Orthorhombic Pb8SeS5Te2 from first principles

This crystal was built from Pb4Se3Te (Pmmm; itself made from PbSe by substitution) by rearranging the Se and Te atoms into a pattern of space group Fmmm, then replacing 83.3% of the Se by S in an ordered pattern.

VASP relaxed the cell in HSE06, with PBE PAW potentials (S, Se, Te_GW, Pb_d), a 450 eV cutoff, Gaussian smearing of 0.02 eV, 25% exact exchange screened at 0.2 1/Å, and energies, forces and stresses corrected to twice the k-points along each axis by r2SCAN's change. A copy was also relaxed with r2SCAN (VASP) and the machine-learned potential PET-OMat-S.

Computing times, on virtual CPUs of a shared Intel Xeon server
Method | k-points | One run
HSE06 (VASP) | 2×2×2 | 7 min on 16 CPUs
r2SCAN (VASP) | 4×4×4 | 4.2 min on 8 CPUs
HSEsol (VASP) | 2×2×2 | 5.5 min on 16 CPUs
PET-OMat-S | n/a | under 1 s on 1 CPU
One run is the wall time to compute the 16-atom cell from scratch, at fixed geometry with those k-points, plus any analysis of its bands, orbitals and charges, which differs between methods. Semilocal runs correct the energies, forces and stresses of HSE06 (VASP) for a coarse k-mesh, and a single run's time leaves them out.

Spin-orbit coupling is left out of the properties listed below, though the crystal holds Pb and Te. The formation energy's elemental references include the S8 molecule. The HSE06 k-mesh is coarse, which can put its gap about 0.05 eV off. A review of the runs doubts the band gap, as the cell's symmetry or starting geometry may have kept it from a lower structure.

Property | HSE06 | r2SCAN | PET-OMat-S
Band gap (eV) | 0.98 | 0.79 | n/a
Formation energy (eV/atom) | −0.497 | −0.594 | −0.483
Volume per atom (Å³) | 29.39 | 29.49 | 30.01

In HSE06 the valence edge is mainly Pb s, S p and Te p; the conduction edge is mainly Pb p and S s. PBEsol in the program VASP disagrees on the band gap, giving 0.00 eV.

At 0 K, PET-OMat-S finds it unstable, with imaginary vibration at the zone centre (down to 54i cm⁻¹). Its HSE06 energy of mixing from Pb4Se3Te and Pb4S3Te in the Fmmm structure is +4 meV/atom.

Orthorhombic, Fmm2 (No. 42), with a = 8.631 Å, b = 12.281 Å, c = 17.744 Å
S 8b (1/4, 1/4, 0.2414), 4a (0, 0, 0.1264), 8b (1/4, 1/4, 0.4923)
Se 4a (0, 0, 0.8648)
Te 4a (0, 0, 0.3775), 4a (0, 0, 0.6164)
Pb 8d (0.249, 0, 0.2482), 8c (0, 0.2555, 0.3869), 8d (0.231, 0, 0.0018), 8c (0, 0.2397, 0.1368)